Crystal record: Ti2Nb3Ru5 (C2/m)

The starting structure is that of NbRu (Pm-3m), with 2/5 of the Nb replaced by Ti in one ordered arrangement.

Method
Structure relaxed by r2SCAN in our DFT code. Also run on that structure: the hybrid HSE06 (our DFT code). Relaxed separately: PBEsol (our DFT code) and the machine-learned potential SevenNet-l3i5.

Computing times, on virtual CPUs of a shared AMD EPYC server
Method | k-points | One run
r2SCAN (our DFT code) | 8×8×6 | 2.1 min on 1 CPU
r2SCAN (VASP) | 8×8×6 | not given
PBEsol (our DFT code) | 8×8×6 | 75 s on 1 CPU
r2SCAN (our DFT code, second run) | 8×8×6 | 72 s on 1 CPU
HSE06 (our DFT code) | 8×8×6 | 76 s on 12 CPUs
HSEsol (our DFT code) | 8×8×6 | 1.7 min on 12 CPUs
SevenNet-l3i5 | n/a | under 1 s on 1 CPU
One run is the wall time to compute the 10-atom cell from scratch, at fixed geometry with those k-points, plus any analysis of its bands, orbitals and charges, which differs between methods.

HSE06 tends to make a metal's bands too wide and its moments too large, so a GGA is often nearer to measurement. The density of states is a broadened average over interpolated bands, and can be 20% or more from the value at the Fermi level itself.

Structure
The crystal is monoclinic, C2/m (No. 12), with a = 13.680 Å, b = 4.350 Å, c = 5.376 Å, β = 108.0°. Its sites are Ti 4i (0.1992, 0, 0.293); Nb 4i (0.4051, 0, 0.131), 2c (0, 0, 1/2); Ru 4i (0.3869, 0, 0.612), 4i (0.7976, 0, 0.200), 2a (0, 0, 0).

Stability
At 0 K, PBEsol finds no imaginary vibration at the zone centre, though SevenNet-l3i5 finds it unstable, with imaginary vibration at the zone centre (down to 45i cm⁻¹).

Properties
Property | r2SCAN | HSE06 | PBEsol | SevenNet-l3i5
Formation energy (eV/atom) | −0.489 | n/a | −0.418 | −0.416
Volume per atom (Å³) | 15.21 | n/a | 14.92 | 15.52
Bulk modulus (GPa) | n/a | n/a | 247 | 226
Density of states at E_F (states/eV per atom) | 0.65 | 0.47 | 0.70 | n/a
Shear modulus (GPa) | n/a | n/a | 86 | 34
Debye temperature from elasticity (K) | n/a | n/a | 402 | 259
Highest phonon at Γ (cm⁻¹) | n/a | n/a | 271 | 196

It has no band gap in r2SCAN, and the states at the Fermi level are mainly Nb d and Ru d. It has none in HSE06 or HSEsol either.